Computed properties of AgCu2Cl3 (I-4m2)

AgCu2Cl3 was derived from AgCu2I3 (I-4m2; itself made from CuI by substitution) by replacing I by Cl.

Structure relaxed by PBEsol in the program Quantum ESPRESSO. Also run on that structure: the hybrid HSE06 (VASP).

Computing times, on virtual CPUs of a shared server
Method | k-points | One run
PBEsol (Quantum ESPRESSO) | 7×7×7 | 2 min on 6 CPUs
HSE06 (VASP) | 4×4×4 | not given
One run is the wall time to compute the 6-atom cell from scratch, at fixed geometry with those k-points, plus any analysis of its bands, orbitals and charges, which differs between methods.

The crystal is tetragonal (I-4m2). Its primitive cell in POSCAR format:
AgCu2Cl3
1.0
0 -3.7703 0
-3.7703 0 0
1.8851 -1.8851 -8.6604
Cu Ag Cl
2 1 3
Direct
0.425 0.075 0.1501
0.075 0.425 0.8499
0.75 0.75 0.5
0.6503 0.3497 0.6993
0 0 0
0.3497 0.6503 0.3007

Cu has 4 Cl at 2.29 Å; Ag has 4 Cl at 2.56 Å.

Property | Method and value
Band gap (eV) | PBEsol gives 0.29, HSE06 gives 2.07
Formation energy (eV/atom) | PBEsol gives −0.408
Volume per atom (Å³) | PBEsol gives 20.52

The PBEsol gap is so narrow that the bands may be crossed or inverted. The tight-binding model GFN1-xTB disagrees on the volume per atom, giving 22.79 Å³.